Relaxed structures: Y2Au3Ge

In Y2Au3Ge, a fraction x of the Ge atoms was replaced by Si. Every composition used one cell of 12 atoms with 2 of these sites, and the atoms and the lattice relaxed.

Y2Au3Ge (Pmm2), relaxed in r2SCAN (VASP):
{"group": "Pmm2", "cell": {"a": 3.528, "b": 4.476, "c": 8.051}, "sites": [["Au", "1c", 0.5, 0, 0.3328], ["Au", "1c", 0.5, 0, 0.6711], ["Au", "1d", 0.5, 0.5, 0.1423], ["Ge", "1d", 0.5, 0.5, 0.8225], ["Y", "1a", 0, 0, 0.9978], ["Y", "1b", 0, 0.5, 0.4876]]}

Y2Au3Ge (Pmm2), relaxed in PBEsol (GPAW):
{"group": "Pmm2", "cell": {"a": 3.421, "b": 4.495, "c": 8.017}, "sites": [["Au", "1a", 0, 0, 0.3325], ["Au", "1a", 0, 0, 0.6717], ["Au", "1b", 0, 0.5, 0.143], ["Ge", "1b", 0, 0.5, 0.8222], ["Y", "1c", 0.5, 0, 0.9998], ["Y", "1d", 0.5, 0.5, 0.4849]]}

Y4Au6SiGe (Fmm2), unstable to distortion according to a learned potential, relaxed in PBEsol (GPAW):
{"group": "Fmm2", "cell": {"a": 6.904, "b": 8.897, "c": 15.97}, "sites": [["Au", "4a", 0, 0, 0.433], ["Au", "4a", 0, 0, 0.9284], ["Au", "8c", 0, 0.2432, 0.6626], ["Au", "8c", 0, 0.2471, 0.3331], ["Ge", "4a", 0, 0, 0.09], ["Si", "4a", 0, 0, 0.5887], ["Y", "8b", 0.25, 0.25, 0.001], ["Y", "8d", 0.2496, 0, 0.7562]]}

Y2Au3Si (Pmm2), relaxed in PBEsol (GPAW):
{"group": "Pmm2", "cell": {"a": 3.476, "b": 4.405, "c": 7.958}, "sites": [["Au", "1c", 0.5, 0, 0.3346], ["Au", "1c", 0.5, 0, 0.6775], ["Au", "1d", 0.5, 0.5, 0.1343], ["Si", "1d", 0.5, 0.5, 0.8205], ["Y", "1a", 0, 0, 0.9964], ["Y", "1b", 0, 0.5, 0.4908]]}
